Relaxed structures: Al2O3

One point defect at a time was put into Al2O3: O vacancy (site 2 of 3); O vacancy (site 3 of 3); Al vacancy (6-fold site). The perfect cell has 30 atoms. Its lattice was held, and the atoms relaxed.

A neutral O vacancy (site 2 of 3) in Al2O3 (C2/m), 30-atom cell, relaxed in PBEsol (VASP):
29
Lattice="-1.3684 -2.921 5.4684 -4.5362 -1.4605 -5.4662 5.9046 -4.3815 -0.0022" pbc="T T T"
O 0.954 -4.383 -4.006
Al -3.116 -2.918 -3.739
O -1.263 -2.941 -3.092
O 2.651 -5.85 -2.375
O -3.278 -4.382 -2.37
Al -1.483 -4.382 -1.757
Al -1.424 -1.461 -1.735
O 0.416 -7.266 -1.405
Al 1.289 -5.71 -1.135
Al -4.58 -4.382 -1.116
Al 1.286 -3.053 -1.132
O -1.696 -5.819 -0.6
O 4.178 -4.378 -0.599
O -1.7 -2.947 -0.607
O 1.749 -5.844 0.595
O -4.151 -4.38 0.597
O 1.74 -2.922 0.598
Al -1.338 -5.842 1.124
Al 4.557 -4.38 1.117
Al -1.341 -2.923 1.117
O -0.406 -4.382 1.403
O -0.416 -1.458 1.406
Al 1.444 -7.301 1.738
Al 1.427 -4.387 1.735
O 3.274 -4.362 2.382
O -2.629 -2.921 2.373
O 1.282 -5.834 3.098
Al 3.113 -5.84 3.732
O -0.951 -4.418 4.055
